Relaxed structures: Cd3S2Se

One point defect at a time was put into Cd3S2Se: Se vacancy; Cd-on-Se antisite; Cd vacancy (next to 3 S and 1 Se). The perfect cell has 24 atoms. Its lattice was held, and the atoms relaxed.

A neutral Se vacancy in Cd3S2Se (P3m1), 24-atom cell, relaxed in PBEsol (VASP):
{"group": "P3m1", "cell": {"a": 8.365, "c": 10.26}, "sites": [["Cd", "1a", 0, 0, 0.048], ["Cd", "1b", "1/3", "2/3", 0.3481], ["Cd", "1c", "2/3", "1/3", 0.6688], ["Cd", "3d", 0.0103, 0.5051, 0.9955], ["Cd", "3d", 0.1311, 0.2622, 0.6633], ["Cd", "3d", 0.3371, 0.1685, 0.3315], ["S", "1b", "1/3", "2/3", 0.0946], ["S", "1c", "2/3", "1/3", 0.4146], ["S", "3d", 0.1634, 0.3267, 0.414], ["S", "3d", 0.3395, 0.1697, 0.0806], ["Se", "3d", 0.0149, 0.5075, 0.7397]]}

A neutral Cd-on-Se antisite in Cd3S2Se (P3m1), 24-atom cell, relaxed in PBEsol (VASP):
{"group": "P3m1", "cell": {"a": 8.365, "c": 10.26}, "sites": [["Cd", "1a", 0, 0, 0.0449], ["Cd", "1a", 0, 0, 0.7781], ["Cd", "1b", "1/3", "2/3", 0.3274], ["Cd", "1c", "2/3", "1/3", 0.6589], ["Cd", "3d", 0.0022, 0.5011, 0.0054], ["Cd", "3d", 0.1682, 0.3364, 0.6492], ["Cd", "3d", 0.3374, 0.1687, 0.3348], ["S", "1b", "1/3", "2/3", 0.0813], ["S", "1c", "2/3", "1/3", 0.4142], ["S", "3d", 0.167, 0.334, 0.4053], ["S", "3d", 0.3411, 0.1706, 0.0884], ["Se", "3d", 0.0025, 0.5012, 0.7487]]}

A neutral Cd vacancy (next to 3 S and 1 Se) in Cd3S2Se (P3m1), 24-atom cell, spin-polarized, relaxed in PBEsol (VASP):
{"group": "P3m1", "cell": {"a": 8.365, "c": 10.26}, "sites": [["Cd", "1b", "1/3", "2/3", 0.3336], ["Cd", "1c", "2/3", "1/3", 0.6561], ["Cd", "3d", 0.1585, 0.317, 0.6583], ["Cd", "3d", 0.3331, 0.1666, 0.3233], ["Cd", "3d", 0.5043, 0.0086, 0.0155], ["S", "1b", "1/3", "2/3", 0.0858], ["S", "1c", "2/3", "1/3", 0.4097], ["S", "3d", 0.1654, 0.3308, 0.4122], ["S", "3d", 0.3248, 0.1624, 0.0803], ["Se", "1a", 0, 0, 0.7793], ["Se", "3d", 0.003, 0.5015, 0.7525]]}
